Relaxed structures: Y5Zr3N8

In Y5Zr3N8, every Zr atom was replaced by Ti or Sn. Each began in the structure of Y5Zr3N8, and the atoms and the lattice relaxed within its symmetry.

Y5Zr3N8 (R-3m), relaxed in PBEsol:
{"group": "R-3m", "cell": {"a": 6.665, "c": 16.428}, "sites": [["N", "6c", 0, 0, 0.2561], ["N", "18h", 0.0096, 0.5048, 0.2548], ["Y", "3a", 0, 0, 0], ["Y", "3b", 0, 0, 0.5], ["Y", "9d", 0, 0.5, 0.5], ["Zr", "9e", 0, 0.5, 0]]}

Y5Zr3N8 (R-3m), relaxed in HSE06:
{"group": "R-3m", "cell": {"a": 6.691, "c": 16.49}, "sites": [["N", "6c", 0, 0, 0.2563], ["N", "18h", 0.01, 0.505, 0.255], ["Y", "3a", 0, 0, 0], ["Y", "3b", 0, 0, 0.5], ["Y", "9d", 0, 0.5, 0.5], ["Zr", "9e", 0, 0.5, 0]]}

Y5Ti3N8 (R-3m), relaxed in PBEsol:
{"group": "R-3m", "cell": {"a": 6.487, "c": 16.011}, "sites": [["N", "6c", 0, 0, 0.2598], ["N", "18h", 0.0158, 0.5079, 0.2579], ["Ti", "9e", 0, 0.5, 0], ["Y", "3a", 0, 0, 0], ["Y", "3b", 0, 0, 0.5], ["Y", "9d", 0, 0.5, 0.5]]}

Y5Ti3N8 (R-3m), relaxed in HSE06:
{"group": "R-3m", "cell": {"a": 6.505, "c": 16.062}, "sites": [["N", "6c", 0, 0, 0.26], ["N", "18h", 0.0162, 0.5081, 0.2581], ["Ti", "9e", 0, 0.5, 0], ["Y", "3a", 0, 0, 0], ["Y", "3b", 0, 0, 0.5], ["Y", "9d", 0, 0.5, 0.5]]}

Y5Sn3N8 (R-3m), unstable to distortion according to a learned potential, relaxed in PBEsol:
{"group": "R-3m", "cell": {"a": 6.851, "c": 16.892}, "sites": [["N", "6c", 0, 0, 0.246], ["N", "18h", 0.0057, 0.5028, 0.7533], ["Sn", "9e", 0, 0.5, 0], ["Y", "3a", 0, 0, 0], ["Y", "3b", 0, 0, 0.5], ["Y", "9d", 0, 0.5, 0.5]]}

Y5Sn3N8 (R-3m), unstable to distortion according to a learned potential, relaxed in HSE06:
{"group": "R-3m", "cell": {"a": 6.875, "c": 16.928}, "sites": [["N", "6c", 0, 0, 0.2467], ["N", "18h", 0.0044, 0.5022, 0.7525], ["Sn", "9e", 0, 0.5, 0], ["Y", "3a", 0, 0, 0], ["Y", "3b", 0, 0, 0.5], ["Y", "9d", 0, 0.5, 0.5]]}

Y5Ti3N8 (R-3m), held on the lattice of Y5Zr3N8, relaxed in r2SCAN:
{"group": "R-3m", "cell": {"a": 6.718, "c": 16.553}, "sites": [["N", "6c", 0, 0, 0.259], ["N", "18h", 0.0143, 0.5071, 0.2572], ["Ti", "9e", 0, 0.5, 0], ["Y", "3a", 0, 0, 0], ["Y", "3b", 0, 0, 0.5], ["Y", "9d", 0, 0.5, 0.5]]}

Y5Ti3N8 (R-3m), held on the lattice of Y5Zr3N8, relaxed in PBEsol:
{"group": "R-3m", "cell": {"a": 6.665, "c": 16.428}, "sites": [["N", "6c", 0, 0, 0.2594], ["N", "18h", 0.0149, 0.5075, 0.2575], ["Ti", "9e", 0, 0.5, 0], ["Y", "3a", 0, 0, 0], ["Y", "3b", 0, 0, 0.5], ["Y", "9d", 0, 0.5, 0.5]]}

Y5Ti3N8 (R-3m), held on the lattice of Y5Zr3N8, relaxed in HSE06:
{"group": "R-3m", "cell": {"a": 6.691, "c": 16.49}, "sites": [["N", "6c", 0, 0, 0.2595], ["N", "18h", 0.0154, 0.5077, 0.2577], ["Ti", "9e", 0, 0.5, 0], ["Y", "3a", 0, 0, 0], ["Y", "3b", 0, 0, 0.5], ["Y", "9d", 0, 0.5, 0.5]]}
